RbLiO (P63/mmc)

This crystal was built from NaLiO (P63/mmc) by replacing Na by Rb.

Method
LDA: plane-wave DFT (Quantum ESPRESSO), gave the structure
HSEsol: hybrid DFT (VASP), at the LDA geometry
MACE-MPA-0: machine-learned potential, relaxed for itself
SCAN: meta-GGA DFT (VASP), relaxed for itself

Computing times, on virtual CPUs of a shared server
Method | k-points | One run
LDA (Quantum ESPRESSO) | 8×8×3 | 68 s on 1 CPU
SCAN (VASP) | 8×8×3 | not given
HSEsol (VASP) | 4×4×2 | not given
MACE-MPA-0 | n/a | under 1 s on 1 CPU
One run is the wall time to compute the 6-atom cell from scratch, at fixed geometry with those k-points, plus any analysis of its bands, orbitals and charges, which differs between methods.

The cell's proportions changed by 25% as it relaxed.

Properties
Band gap (eV): LDA gives 2.57, HSEsol gives 4.12, SCAN gives 3.00
Formation energy (eV/atom): LDA gives −1.550, MACE-MPA-0 gives −1.341, SCAN gives −1.477
Volume per atom (Å³): LDA gives 14.23, MACE-MPA-0 gives 15.88, SCAN gives 15.16
Bulk modulus (GPa): MACE-MPA-0 gives 47
Harmonic-mean electron mass (m_e): LDA gives 0.363, SCAN gives 0.390
Harmonic-mean hole mass (m_e): SCAN gives 1.67
Shear modulus (GPa): MACE-MPA-0 gives 30
Debye temperature from elasticity (K): MACE-MPA-0 gives 368

In LDA the gap is direct; the valence edge is mainly O p; the conduction edge is mainly Rb s and Rb d.

Stability
At 0 K, local-orbital optB88-vdW in the program SIESTA finds no imaginary vibration at the zone centre.

Structure
data_RbLiO
_symmetry_space_group_name_H-M 'P63/mmc'
_symmetry_Int_Tables_number 194
_cell_length_a 3.404
_cell_length_b 3.404
_cell_length_c 8.509
_cell_angle_alpha 90
_cell_angle_beta 90
_cell_angle_gamma 120
loop_
_atom_site_label
_atom_site_fract_x
_atom_site_fract_y
_atom_site_fract_z
Li1 0.6667 0.3333 0.25
O1 0.3333 0.6667 0.25
Rb1 0 0 0